Relaxed structures: WMoS2Te2

In a sheet of WMoS2Te2, every Mo atom was replaced by Ti, V, Nb or Re. Each began in the structure of WMoS2Te2, and the atoms and the in-plane lattice relaxed within its symmetry.

A sheet of WMoS2Te2, relaxed in PBE (VASP):
6
Lattice="5.8338 0 0 0 3.3672 0 0 0 16.4016" pbc="T T F"
S 3.893 0 6.505
S 0.968 1.684 6.503
W 5.824 0 7.968
Mo 2.926 1.684 7.991
Te 3.887 0 9.893
Te 0.975 1.684 9.882

A sheet of WTiS2Te2, relaxed in PBE (VASP):
6
Lattice="5.9989 0 0 0 3.4427 0 0 0 16.3746" pbc="T T F"
S 3.979 0 6.5
S 0.989 1.721 6.594
W 5.918 0 7.943
Ti 3.114 1.721 7.906
Te 0.987 1.721 9.813
Te 4.009 0 9.927

A sheet of WVS2Te2, spin-polarized, relaxed in PBE (VASP):
6
Lattice="5.9037 0 0 0 3.3904 0 0 0 16.3581" pbc="T T F"
S 1.023 1.695 6.549
S 3.891 0 6.587
W 5.878 0 7.915
V 2.981 1.695 7.938
Te 3.923 0 9.84
Te 1 1.695 9.807

A sheet of WNbS2Te2, relaxed in PBE (VASP):
6
Lattice="6.006 0 0 0 3.4631 0 0 0 16.4243" pbc="T T F"
S 4.037 0 6.537
S 0.956 1.732 6.575
Nb 3.037 1.732 7.947
W 5.979 0 7.978
Te 4.024 0 9.921
Te 0.987 1.732 9.868

A sheet of WReS2Te2, relaxed in PBE (VASP):
6
Lattice="5.8307 0 0 0 3.3047 0 0 0 16.3912" pbc="T T F"
S 0.963 1.652 6.388
S 3.889 0 6.601
W 0.153 0 7.956
Re 2.752 1.652 7.971
Te 3.909 0 9.821
Te 0.968 1.652 9.992

A sheet of WVS2Te2, held on the lattice of WMoS2Te2, spin-polarized, relaxed in PBE (VASP):
6
Lattice="5.8339 0 0 0 3.3671 0 0 0 16.4016" pbc="T T F"
S 3.841 0 6.589
S 1.014 1.684 6.556
W 5.806 0 7.934
V 2.951 1.684 7.956
Te 0.988 1.684 9.835
Te 3.875 0 9.872
